Relaxed structures: Si6GeC5

One point defect at a time was put into Si6GeC5: Si vacancy (site 1 of 3); H interstitial. The perfect cell has 36 atoms. Its lattice was held, and the atoms relaxed.

Si6GeC5 (P31m), relaxed in PBE (GPAW):
{"group": "P31m", "cell": {"a": 5.597, "c": 5.315}, "sites": [["C", "2b", "1/3", "2/3", 0.1236], ["C", "3c", 0, 0.3495, 0.6242], ["Ge", "1a", 0, 0, 0.1288], ["Si", "1a", 0, 0, 0.56], ["Si", "2b", "1/3", "2/3", 0.4908], ["Si", "3c", 0, 0.3834, 0.9866]]}

A neutral Si vacancy (site 1 of 3) in Si6GeC5 (P31m), 36-atom cell, spin-polarized, relaxed in PBE (GPAW):
{"group": "R3m", "cell": {"a": 9.694, "c": 15.944}, "sites": [["C", "9b", 0.2129, 0.4257, 0.4249], ["C", "9b", 0.2168, 0.4337, 0.7605], ["C", "9b", 0.2174, 0.4349, 0.0953], ["C", "18c", 0.0012, 0.3285, 0.5937], ["Ge", "3a", 0, 0, 0.2638], ["Ge", "3a", 0, 0, 0.711], ["Ge", "3a", 0, 0, 0.9267], ["Si", "3a", 0, 0, 0.071], ["Si", "3a", 0, 0, 0.4077], ["Si", "9b", 0.2062, 0.4124, 0.5453], ["Si", "9b", 0.2065, 0.4129, 0.8809], ["Si", "9b", 0.2117, 0.4234, 0.2154], ["Si", "18c", 0.0002, 0.3328, 0.3831]]}

A neutral H interstitial in Si6GeC5 (P31m), 36-atom cell, spin-polarized, relaxed in PBE (GPAW):
37
Lattice="4.8468 -2.7983 -5.3148 -4.8468 -2.7983 -5.3148 0 5.5967 -5.3148" pbc="T T T"
C 1.691 0.869 -13.967
C 0.011 -1.775 -13.942
C -1.705 0.881 -13.946
Ge -0.004 -3.734 -11.316
C -1.601 -0.916 -11.295
C 1.624 -0.933 -11.291
C -3.209 1.87 -11.295
Ge 0.051 1.895 -11.315
C 3.253 1.859 -11.264
Si 0.005 -1.583 -10.567
Si -1.859 0.792 -10.564
Si 1.885 0.777 -10.532
C -0.018 -1.769 -8.652
C -3.148 -1.901 -8.627
C 3.17 -1.901 -8.64
C -1.679 0.896 -8.645
C 1.698 0.873 -8.617
C -0.011 3.832 -8.617
Si 0.007 -3.727 -8.315
Si 0.016 1.875 -8.286
Si 1.613 -0.978 -7.902
Si -1.611 -0.928 -7.929
Si -3.225 1.868 -7.929
Si 3.232 1.863 -7.929
H 1.356 -2.948 -7.102
C -1.611 -0.925 -5.976
Ge 0.008 1.87 -5.998
C 1.621 -0.91 -5.949
Si -2.984 -2.002 -5.253
Si 2.984 -2.008 -5.231
Si 0 -1.555 -5.217
Si -1.852 0.796 -5.244
Si 1.87 0.812 -5.235
Si 0.022 4.012 -5.235
Si 0.006 1.869 -2.977
Si -1.656 -0.913 -2.587
Si 1.614 -0.931 -2.614
